Relaxed structures: RbAgO2

In RbAgO2, a fraction x of the Rb atoms was replaced by K. Every composition used one cell of 8 atoms with 2 of these sites, and the atoms and the lattice relaxed.

RbAgO2 (Cmcm), relaxed in r2SCAN (VASP):
{"group": "Cmcm", "cell": {"a": 4.568, "b": 12.453, "c": 5.949}, "sites": [["Ag", "4c", 0, 0.4973, 0.75], ["O", "8f", 0, 0.3923, 0.0054], ["Rb", "4c", 0, 0.2027, 0.75]]}

RbAgO2 (Cmcm), relaxed in PBEsol (VASP):
{"group": "Cmcm", "cell": {"a": 4.633, "b": 12.238, "c": 5.925}, "sites": [["Ag", "4c", 0, 0.4972, 0.75], ["O", "8f", 0, 0.3911, 0.0057], ["Rb", "4c", 0, 0.2009, 0.75]]}

RbAgO2 (Cmcm), relaxed in optPBE-vdW (VASP):
{"group": "Cmcm", "cell": {"a": 4.533, "b": 12.623, "c": 6.044}, "sites": [["Ag", "4c", 0, 0.4969, 0.75], ["O", "8f", 0, 0.3923, 0.0059], ["Rb", "4c", 0, 0.2038, 0.75]]}

RbAgO2 (Cmcm), relaxed in SCAN (VASP):
{"group": "Cmcm", "cell": {"a": 4.552, "b": 12.397, "c": 5.926}, "sites": [["Ag", "4c", 0, 0.4972, 0.75], ["O", "8f", 0, 0.3922, 0.0056], ["Rb", "4c", 0, 0.2027, 0.75]]}

RbAgO2 (Cmcm), relaxed in AM05 (SIESTA):
{"group": "Cmcm", "cell": {"a": 4.744, "b": 12.293, "c": 5.98}, "sites": [["Ag", "4c", 0, 0.4969, 0.75], ["O", "8f", 0, 0.3905, 0.0061], ["Rb", "4c", 0, 0.1986, 0.75]]}

KRbAg2O4 (Amm2), relaxed in PBEsol (VASP):
{"group": "Amm2", "cell": {"a": 5.912, "b": 4.457, "c": 12.126}, "sites": [["Ag", "2a", 0, 0, 0.5028], ["Ag", "2b", 0.5, 0, 0.497], ["K", "2b", 0.5, 0, 0.204], ["O", "4c", 0.2452, 0, 0.3897], ["O", "4c", 0.257, 0, 0.6101], ["Rb", "2a", 0, 0, 0.7967]]}

KRbAg2O4 (Amm2), relaxed in optPBE-vdW (VASP):
{"group": "Amm2", "cell": {"a": 6.031, "b": 4.348, "c": 12.482}, "sites": [["Ag", "2a", 0, 0, 0.5033], ["Ag", "2b", 0.5, 0, 0.4969], ["K", "2b", 0.5, 0, 0.2062], ["O", "4c", 0.2454, 0, 0.3909], ["O", "4c", 0.2577, 0, 0.6093], ["Rb", "2a", 0, 0, 0.7933]]}

KRbAg2O4 (Amm2), relaxed in SCAN (VASP):
{"group": "Amm2", "cell": {"a": 5.917, "b": 4.342, "c": 12.293}, "sites": [["Ag", "2a", 0, 0, 0.5028], ["Ag", "2b", 0.5, 0, 0.4972], ["K", "2b", 0.5, 0, 0.206], ["O", "4c", 0.2457, 0, 0.3911], ["O", "4c", 0.257, 0, 0.6089], ["Rb", "2a", 0, 0, 0.794]]}

KRbAg2O4 (Amm2), relaxed in AM05 (SIESTA):
{"group": "Amm2", "cell": {"a": 5.964, "b": 4.567, "c": 12.183}, "sites": [["Ag", "2a", 0, 0, 0.5032], ["Ag", "2b", 0.5, 0, 0.4966], ["K", "2b", 0.5, 0, 0.2017], ["O", "4c", 0.2446, 0, 0.389], ["O", "4c", 0.2575, 0, 0.6107], ["Rb", "2a", 0, 0, 0.799]]}

KAgO2 (Cmcm), relaxed in r2SCAN (VASP):
{"group": "Cmcm", "cell": {"a": 4.146, "b": 12.155, "c": 5.92}, "sites": [["Ag", "4c", 0, 0.497, 0.75], ["K", "4c", 0, 0.2089, 0.75], ["O", "8f", 0, 0.3892, 0.0062]]}

KAgO2 (Cmcm), relaxed in AM05 (SIESTA):
{"group": "Cmcm", "cell": {"a": 4.359, "b": 12.045, "c": 5.943}, "sites": [["Ag", "4c", 0, 0.4965, 0.75], ["K", "4c", 0, 0.2045, 0.75], ["O", "8f", 0, 0.3876, 0.007]]}
